Relaxed structures: Cu2ZnSiO4

Films of Cu2ZnSiO4 with (010) faces were cut to different thicknesses. Each has the bulk's composition, and bare surfaces. Indices refer to the conventional cell of the ordered crystal (C2/m). The in-plane lattice was held at the bulk's, and all atoms relaxed.

Cu2ZnSiO4 (C2/m), relaxed in HSE06:
{"group": "C2/m", "cell": {"a": 11.345, "b": 2.829, "c": 5.247, "beta": 97.97}, "sites": [["Cu", "4i", 0.2474, 0.5, 0.7809], ["O", "4i", 0.0827, 0.5, 0.7409], ["O", "4i", 0.0867, 0, 0.1571], ["Si", "2b", 0, 0.5, 0], ["Zn", "2c", 0, 0, 0.5]]}

The (010) surface of Cu2ZnSiO4 (C2/m), 4.2 Å film, relaxed in HSE06:
24
Lattice="5.2469 0.0075 0 -1.5885 11.2321 0 0 0 15.8162" pbc="T T F"
O 4.092 0.95 6.123
O -0.434 10.29 6.123
Cu 3.784 2.854 6.39
Cu -0.126 8.385 6.39
Si 0 0 6.635
O 3.534 4.666 6.598
Zn 1.829 5.62 6.579
O 0.124 6.573 6.598
Zn 2.623 0.004 7.908
O 0.857 0.867 7.908
Cu 0.782 2.776 7.908
O 0.634 4.553 7.908
Si -0.794 5.616 7.908
O 3.024 6.686 7.908
Cu 2.876 8.464 7.908
O 2.802 10.373 7.908
Si 0 0 9.181
O 3.534 4.666 9.218
Zn 1.829 5.62 9.238
O 0.124 6.573 9.218
Cu 3.784 2.854 9.427
Cu -0.126 8.385 9.427
O 4.092 0.95 9.693
O -0.434 10.29 9.693

The (010) surface of Cu2ZnSiO4 (C2/m), 4.2 Å film, relaxed in PBEsol:
24
Lattice="5.224 0 0 -1.5978 11.2322 0 0 0 15.8162" pbc="T T F"
O 4.054 0.956 6.127
O -0.428 10.276 6.127
Cu 3.738 2.82 6.546
Cu -0.112 8.412 6.546
Si 0 0 6.628
O 3.51 4.65 6.597
Zn 1.813 5.616 6.579
O 0.116 6.582 6.597
Zn 2.612 0 7.908
O 0.859 0.881 7.908
Cu 0.759 2.77 7.908
O 0.635 4.544 7.908
Si -0.799 5.616 7.908
O 2.992 6.688 7.908
Cu 2.867 8.462 7.908
O 2.767 10.351 7.908
Si 0 0 9.188
O 3.51 4.65 9.219
Zn 1.813 5.616 9.237
O 0.116 6.582 9.219
Cu 3.738 2.82 9.27
Cu -0.112 8.412 9.27
O 4.054 0.956 9.689
O -0.428 10.276 9.689

The (010) surface of Cu2ZnSiO4 (C2/m), 4.2 Å film, relaxed in r2SCAN:
24
Lattice="5.223 0.0013 0 -1.5948 11.2488 0 0 0 15.8162" pbc="T T F"
O 4.058 0.946 6.133
O -0.43 10.304 6.133
Cu 3.743 2.831 6.515
Cu -0.114 8.419 6.515
Si 0 0 6.635
O 3.513 4.66 6.603
Zn 1.814 5.625 6.575
O 0.115 6.59 6.603
Zn 2.611 0.001 7.908
O 0.85 0.877 7.908
Cu 0.765 2.782 7.908
O 0.635 4.559 7.908
Si -0.797 5.624 7.908
O 2.994 6.691 7.908
Cu 2.864 8.468 7.908
O 2.779 10.373 7.908
Si 0 0 9.181
O 3.513 4.66 9.213
Zn 1.814 5.625 9.241
O 0.115 6.59 9.213
Cu 3.743 2.831 9.301
Cu -0.114 8.419 9.301
O 4.058 0.946 9.683
O -0.43 10.304 9.683

The (010) surface of Cu2ZnSiO4 (C2/m), 4.2 Å film, relaxed in r2SCAN+rVV10:
24
Lattice="5.1954 0.007 0 -1.574 11.2351 0 0 0 15.8162" pbc="T T F"
O 4.019 0.943 6.143
O -0.398 10.299 6.143
Cu 3.716 2.827 6.53
Cu -0.095 8.415 6.53
Si 0 0 6.637
O 3.504 4.657 6.604
Zn 1.811 5.621 6.571
O 0.118 6.585 6.604
Zn 2.598 0.003 7.908
O 0.84 0.884 7.908
Cu 0.775 2.782 7.908
O 0.644 4.557 7.908
Si -0.787 5.617 7.908
O 2.977 6.685 7.908
Cu 2.846 8.46 7.908
O 2.781 10.358 7.908
Si 0 0 9.179
O 3.504 4.657 9.212
Zn 1.811 5.621 9.246
O 0.118 6.585 9.212
Cu 3.716 2.827 9.286
Cu -0.095 8.415 9.286
O 4.019 0.943 9.673
O -0.398 10.299 9.673

The (010) surface of Cu2ZnSiO4 (C2/m), 5.6 Å film, relaxed in HSE06:
32
Lattice="5.2469 0.0075 0 -1.5885 11.2321 0 0 0 17.2242" pbc="T T F"
O 4.137 0.939 5.741
Cu 3.807 2.785 5.748
Cu -0.149 8.455 5.748
O -0.479 10.3 5.741
O 3.431 4.627 5.836
O 0.228 6.612 5.836
Si 0 0 6.529
Zn 1.829 5.62 6.527
Zn 2.623 0.004 6.637
Si -0.794 5.616 6.659
O 1.031 1.004 7.332
O 2.627 10.235 7.332
O 0.327 4.68 7.429
O 3.331 6.559 7.429
Cu 0.623 2.831 7.473
Cu 3.035 8.409 7.473
O 4.125 0.943 9.795
Cu 3.829 2.793 9.751
Cu -0.171 8.447 9.751
O -0.467 10.296 9.795
O 3.421 4.619 9.893
O 0.237 6.62 9.893
Si 0 0 10.565
Zn 1.829 5.62 10.587
Zn 2.623 0.004 10.698
Si -0.794 5.616 10.695
O 1.022 0.996 11.389
O 2.636 10.243 11.389
Cu 0.645 2.839 11.476
O 0.315 4.684 11.484
O 3.343 6.555 11.484
Cu 3.013 8.401 11.476

The (010) surface of Cu2ZnSiO4 (C2/m), 5.6 Å film, relaxed in PBEsol:
32
Lattice="5.224 0 0 -1.5978 11.2322 0 0 0 17.2242" pbc="T T F"
O 4.096 0.939 6.05
O 3.416 4.591 6.141
O 0.211 6.641 6.141
O -0.47 10.293 6.05
Cu 3.786 2.762 6.217
Cu -0.16 8.47 6.217
Zn 1.813 5.616 6.712
Si 0 0 6.821
Zn 2.612 0 7.002
Si -0.799 5.616 6.97
O 1.035 1.031 7.617
O 2.591 10.201 7.617
O 0.373 4.669 7.685
O 3.253 6.563 7.685
Cu 0.624 2.835 7.787
Cu 3.002 8.397 7.787
Cu 3.801 2.781 9.437
Cu -0.175 8.451 9.437
O 4.052 0.947 9.539
O -0.425 10.285 9.539
O 3.39 4.585 9.607
O 0.236 6.648 9.607
Zn 1.813 5.616 10.222
Si 0 0 10.254
Si -0.799 5.616 10.403
Zn 2.612 0 10.512
Cu 0.639 2.854 11.007
Cu 2.987 8.378 11.007
O 1.009 1.025 11.084
O 2.617 10.207 11.084
O 0.329 4.677 11.174
O 3.297 6.555 11.174

The (010) surface of Cu2ZnSiO4 (C2/m), 5.6 Å film, relaxed in r2SCAN:
32
Lattice="5.223 0.0013 0 -1.5948 11.2488 0 0 0 17.2242" pbc="T T F"
O 4.101 0.934 6.004
O -0.473 10.316 6.004
Cu 3.784 2.768 6.124
O 3.419 4.609 6.09
O 0.209 6.642 6.09
Cu -0.156 8.482 6.124
Zn 1.814 5.625 6.688
Si 0 0 6.769
Si -0.797 5.624 6.914
Zn 2.611 0.001 6.962
O 1.025 1.026 7.567
O 0.355 4.686 7.646
O 3.273 6.564 7.646
O 2.603 10.224 7.567
Cu 0.614 2.841 7.731
Cu 3.014 8.409 7.731
Cu 3.812 2.784 9.494
Cu -0.183 8.466 9.494
O 4.07 0.94 9.578
O -0.442 10.31 9.578
O 3.401 4.599 9.657
O 0.227 6.651 9.657
Si 0 0 10.31
Zn 1.814 5.625 10.262
Zn 2.611 0.001 10.536
Si -0.797 5.624 10.455
O 1.006 1.017 11.134
Cu 0.642 2.858 11.1
Cu 2.987 8.392 11.1
O 2.622 10.233 11.134
O 0.325 4.692 11.221
O 3.303 6.559 11.221

The (010) surface of Cu2ZnSiO4 (C2/m), 5.6 Å film, relaxed in r2SCAN+rVV10:
32
Lattice="5.1954 0.007 0 -1.574 11.2351 0 0 0 17.2242" pbc="T T F"
O 4.068 0.934 6.067
O 3.414 4.603 6.136
O 0.207 6.639 6.136
O -0.447 10.308 6.067
Cu 3.759 2.763 6.205
Cu -0.137 8.479 6.205
Zn 1.811 5.621 6.686
Si 0 0 6.823
Si -0.787 5.617 6.97
Zn 2.598 0.003 7.07
O 1.015 1.032 7.63
O 2.606 10.21 7.63
O 0.379 4.683 7.687
O 3.242 6.559 7.687
Cu 0.64 2.846 7.788
Cu 2.981 8.396 7.788
Cu 3.768 2.778 9.437
Cu -0.147 8.464 9.437
O 4.029 0.941 9.537
O -0.408 10.301 9.537
O 3.393 4.593 9.594
O 0.228 6.649 9.594
Zn 1.811 5.621 10.155
Si 0 0 10.254
Si -0.787 5.617 10.402
Zn 2.598 0.003 10.538
Cu 0.65 2.861 11.019
Cu 2.972 8.381 11.019
O 0.994 1.021 11.088
O 2.627 10.221 11.088
O 0.34 4.69 11.157
O 3.281 6.552 11.157

The (010) surface of Cu2ZnSiO4 (C2/m), 7.0 Å film, relaxed in HSE06:
40
Lattice="5.2469 0.0075 0 -1.5885 11.2321 0 0 0 18.6322" pbc="T T F"
O 4.022 0.85 6.17
O -0.364 10.39 6.17
Cu 3.784 2.771 6.404
Cu -0.125 8.469 6.404
O 3.557 4.597 6.642
Zn 1.829 5.62 6.565
O 0.101 6.643 6.642
Si 0 0 6.751
Zn 2.623 0.004 7.749
O 0.678 4.622 7.847
Si -0.794 5.616 7.806
O 2.98 6.618 7.847
Cu 0.747 2.827 7.926
Cu 2.912 8.412 7.926
O 0.742 0.955 7.958
O 2.916 10.284 7.958
Si 0 0 9.316
O 3.75 0.942 9.316
Cu 3.667 2.835 9.316
O 3.732 4.696 9.316
Zn 1.829 5.62 9.316
O -0.074 6.543 9.316
Cu -0.009 8.404 9.316
O -0.091 10.298 9.316
O 0.742 0.955 10.674
Cu 0.747 2.827 10.706
Cu 2.912 8.412 10.706
O 2.916 10.284 10.674
O 0.678 4.622 10.786
Si -0.794 5.616 10.826
O 2.98 6.618 10.786
Zn 2.623 0.004 10.883
Si 0 0 11.881
O 3.557 4.597 11.991
O 0.101 6.643 11.991
Zn 1.829 5.62 12.067
Cu 3.784 2.771 12.228
Cu -0.125 8.469 12.228
O 4.022 0.85 12.463
O -0.364 10.39 12.463

The (010) surface of Cu2ZnSiO4 (C2/m), 7.0 Å film, relaxed in PBEsol:
40
Lattice="5.224 0 0 -1.5978 11.2322 0 0 0 18.6322" pbc="T T F"
O 3.986 0.864 6.184
O -0.36 10.368 6.184
Cu 3.754 2.753 6.549
Cu -0.128 8.479 6.549
O 3.527 4.584 6.648
Zn 1.813 5.616 6.566
O 0.099 6.648 6.648
Si 0 0 6.748
Zn 2.612 0 7.749
Si -0.799 5.616 7.81
O 0.675 4.612 7.851
O 2.951 6.62 7.851
O 0.75 0.962 7.963
Cu 0.717 2.824 7.978
Cu 2.909 8.408 7.978
O 2.876 10.27 7.963
Si 0 0 9.316
O 3.718 0.943 9.316
Cu 3.654 2.824 9.316
O 3.701 4.685 9.316
Zn 1.813 5.616 9.316
O -0.074 6.547 9.316
Cu -0.028 8.409 9.316
O -0.092 10.29 9.316
O 0.75 0.962 10.669
Cu 0.717 2.824 10.654
Cu 2.909 8.408 10.654
O 2.876 10.27 10.669
O 0.675 4.612 10.782
Si -0.799 5.616 10.822
O 2.951 6.62 10.782
Zn 2.612 0 10.883
Si 0 0 11.884
O 3.527 4.584 11.985
O 0.099 6.648 11.985
Cu 3.754 2.753 12.083
Zn 1.813 5.616 12.067
Cu -0.128 8.479 12.083
O 3.986 0.864 12.449
O -0.36 10.368 12.449

The (010) surface of Cu2ZnSiO4 (C2/m), 7.0 Å film, relaxed in r2SCAN:
40
Lattice="5.223 0.0013 0 -1.5948 11.2488 0 0 0 18.6322" pbc="T T F"
O 3.994 0.856 6.187
O -0.366 10.394 6.187
Cu 3.755 2.762 6.52
Cu -0.127 8.488 6.52
Zn 1.814 5.625 6.563
O 3.531 4.596 6.653
O 0.097 6.654 6.653
Si 0 0 6.754
Zn 2.611 0.001 7.75
Si -0.797 5.624 7.811
O 0.674 4.624 7.852
O 2.954 6.626 7.852
O 0.742 0.958 7.964
Cu 0.725 2.831 7.968
Cu 2.903 8.419 7.968
O 2.886 10.292 7.964
Si 0 0 9.316
O 3.723 0.94 9.316
Cu 3.652 2.83 9.316
O 3.704 4.696 9.316
Zn 1.814 5.625 9.316
O -0.076 6.554 9.316
Cu -0.024 8.42 9.316
O -0.095 10.31 9.316
O 0.742 0.958 10.669
Cu 0.725 2.831 10.664
Cu 2.903 8.419 10.664
O 2.886 10.292 10.669
O 0.674 4.624 10.78
Si -0.797 5.624 10.821
O 2.954 6.626 10.78
Zn 2.611 0.001 10.882
Si 0 0 11.878
O 3.531 4.596 11.979
O 0.097 6.654 11.979
Cu 3.755 2.762 12.113
Zn 1.814 5.625 12.069
Cu -0.127 8.488 12.113
O 3.994 0.856 12.445
O -0.366 10.394 12.445

The (010) surface of Cu2ZnSiO4 (C2/m), 7.0 Å film, relaxed in r2SCAN+rVV10:
40
Lattice="5.1954 0.007 0 -1.574 11.2351 0 0 0 18.6322" pbc="T T F"
O 3.964 0.861 6.194
O -0.343 10.381 6.194
Cu 3.73 2.761 6.539
Cu -0.108 8.481 6.539
Zn 1.811 5.621 6.561
O 3.519 4.594 6.657
O 0.103 6.648 6.657
Si 0 0 6.756
Zn 2.598 0.003 7.752
Si -0.787 5.617 7.816
O 0.681 4.618 7.856
O 2.94 6.624 7.856
O 0.74 0.959 7.967
Cu 0.736 2.828 7.978
Cu 2.885 8.414 7.978
O 2.881 10.283 7.967
Si 0 0 9.316
O 3.698 0.946 9.316
Cu 3.627 2.831 9.316
O 3.69 4.694 9.316
Zn 1.811 5.621 9.316
O -0.069 6.548 9.316
Cu -0.006 8.411 9.316
O -0.077 10.296 9.316
O 0.74 0.959 10.666
Cu 0.736 2.828 10.655
Cu 2.885 8.414 10.655
O 2.881 10.283 10.666
O 0.681 4.618 10.776
Si -0.787 5.617 10.816
O 2.94 6.624 10.776
Zn 2.598 0.003 10.88
Si 0 0 11.876
O 3.519 4.594 11.975
O 0.103 6.648 11.975
Cu 3.73 2.761 12.093
Zn 1.811 5.621 12.071
Cu -0.108 8.481 12.093
O 3.964 0.861 12.438
O -0.343 10.381 12.438
